Relaxed structures: MoAs2

Shear strain was applied to MoAs2 between [001] and [010]. The strain is the decrease of the right angle between them, in hundredths of a radian. Only the atoms relaxed in the strained cells.

MoAs2 (C2/m), relaxed in vdW-DF3-opt1 (Quantum ESPRESSO):
{"group": "C2/m", "cell": {"a": 9.119, "b": 3.312, "c": 7.713, "beta": 119.17}, "sites": [["As", "4i", 0.0972, 0, 0.8926], ["As", "4i", 0.1464, 0.5, 0.5331], ["Mo", "4i", 0.1529, 0.5, 0.2006]]}

MoAs2 (C2/m), +2.25% shear strain between [001] and [010], relaxed in r2SCAN (our DFT code):
{"group": "P-1", "cell": {"a": 3.326, "b": 4.813, "c": 6.959, "alpha": 91.52, "beta": 102.77, "gamma": 109.58}, "sites": [["As", "2i", 0.2974, 0.2011, 0.895], ["As", "2i", 0.3861, 0.7404, 0.5315], ["Mo", "2i", 0.0507, 0.3939, 0.2022]]}

MoAs2 (C2/m), +2.25% shear strain between [001] and [010], relaxed in PBEsol (our DFT code):
{"group": "P-1", "cell": {"a": 3.278, "b": 4.79, "c": 6.917, "alpha": 91.93, "beta": 102.66, "gamma": 109.38}, "sites": [["As", "2i", 0.2951, 0.197, 0.8927], ["As", "2i", 0.3865, 0.7403, 0.5321], ["Mo", "2i", 0.0501, 0.3945, 0.2011]]}

MoAs2 (C2/m), +2.25% shear strain between [001] and [010], relaxed in HSE06 (our DFT code):
{"group": "P-1", "cell": {"a": 3.275, "b": 4.777, "c": 6.921, "alpha": 91.24, "beta": 102.63, "gamma": 109.41}, "sites": [["As", "2i", 0.295, 0.2004, 0.8932], ["As", "2i", 0.3852, 0.7418, 0.5294], ["Mo", "2i", 0.0518, 0.3927, 0.2035]]}

MoAs2 (C2/m), +2.25% shear strain between [001] and [010], relaxed in HISS (our DFT code):
{"group": "P-1", "cell": {"a": 3.263, "b": 4.754, "c": 6.893, "alpha": 91.08, "beta": 102.64, "gamma": 109.43}, "sites": [["As", "2i", 0.2958, 0.7025, 0.8938], ["As", "2i", 0.3849, 0.2427, 0.5284], ["Mo", "2i", 0.0524, 0.8918, 0.2041]]}

MoAs2 (C2/m), +4.5% shear strain between [001] and [010], relaxed in r2SCAN (our DFT code):
{"group": "P-1", "cell": {"a": 3.327, "b": 4.796, "c": 6.931, "alpha": 92.02, "beta": 101.78, "gamma": 109.03}, "sites": [["As", "2i", 0.2958, 0.7008, 0.894], ["As", "2i", 0.3864, 0.2406, 0.5315], ["Mo", "2i", 0.0536, 0.8942, 0.2025]]}

MoAs2 (C2/m), +4.5% shear strain between [001] and [010], relaxed in PBEsol (our DFT code):
{"group": "P-1", "cell": {"a": 3.279, "b": 4.774, "c": 6.889, "alpha": 92.43, "beta": 101.67, "gamma": 108.83}, "sites": [["As", "2i", 0.2944, 0.6967, 0.8919], ["As", "2i", 0.387, 0.2404, 0.5321], ["Mo", "2i", 0.0527, 0.8948, 0.2013]]}

MoAs2 (C2/m), +4.5% shear strain between [001] and [010], relaxed in HSE06 (our DFT code):
{"group": "P-1", "cell": {"a": 3.276, "b": 4.76, "c": 6.893, "alpha": 91.74, "beta": 101.64, "gamma": 108.85}, "sites": [["As", "2i", 0.2917, 0.2001, 0.8918], ["As", "2i", 0.3849, 0.742, 0.5294], ["Mo", "2i", 0.0562, 0.393, 0.2038]]}

MoAs2 (C2/m), +4.5% shear strain between [001] and [010], relaxed in HISS (our DFT code):
{"group": "P-1", "cell": {"a": 3.263, "b": 4.738, "c": 6.864, "alpha": 91.58, "beta": 101.64, "gamma": 108.87}, "sites": [["As", "2i", 0.2919, 0.7021, 0.8924], ["As", "2i", 0.3845, 0.2429, 0.5285], ["Mo", "2i", 0.0573, 0.8921, 0.2045]]}

MoAs2 (C2/m), +6.75% shear strain between [001] and [010], relaxed in r2SCAN (our DFT code):
{"group": "P-1", "cell": {"a": 3.328, "b": 4.779, "c": 6.902, "alpha": 92.52, "beta": 100.78, "gamma": 108.47}, "sites": [["As", "2i", 0.2927, 0.2002, 0.8923], ["As", "2i", 0.3867, 0.7409, 0.5316], ["Mo", "2i", 0.0571, 0.3947, 0.2029]]}

MoAs2 (C2/m), +6.75% shear strain between [001] and [010], relaxed in PBEsol (our DFT code):
{"group": "P-1", "cell": {"a": 3.28, "b": 4.757, "c": 6.861, "alpha": 92.93, "beta": 100.67, "gamma": 108.27}, "sites": [["As", "2i", 0.2925, 0.1962, 0.8903], ["As", "2i", 0.3875, 0.7407, 0.5321], ["Mo", "2i", 0.0558, 0.3952, 0.2017]]}

MoAs2 (C2/m), +6.75% shear strain between [001] and [010], relaxed in vdW-DF3-opt1 (Quantum ESPRESSO):
{"group": "P-1", "cell": {"a": 3.314, "b": 4.8, "c": 6.896, "alpha": 93.03, "beta": 100.75, "gamma": 108.3}, "sites": [["As", "2i", 0.2927, 0.6973, 0.89], ["As", "2i", 0.3881, 0.2408, 0.5332], ["Mo", "2i", 0.0559, 0.8957, 0.2013]]}

MoAs2 (C2/m), +6.75% shear strain between [001] and [010], relaxed in HSE06 (our DFT code):
{"group": "P-1", "cell": {"a": 3.277, "b": 4.743, "c": 6.865, "alpha": 92.24, "beta": 100.63, "gamma": 108.29}, "sites": [["As", "2i", 0.2863, 0.1995, 0.8895], ["As", "2i", 0.3846, 0.7422, 0.5296], ["Mo", "2i", 0.061, 0.3936, 0.2044]]}

MoAs2 (C2/m), +6.75% shear strain between [001] and [010], relaxed in HISS (our DFT code):
{"group": "P-1", "cell": {"a": 3.265, "b": 4.721, "c": 6.836, "alpha": 92.08, "beta": 100.64, "gamma": 108.31}, "sites": [["As", "2i", 0.286, 0.7015, 0.8898], ["As", "2i", 0.3839, 0.243, 0.5287], ["Mo", "2i", 0.0624, 0.8925, 0.2049]]}
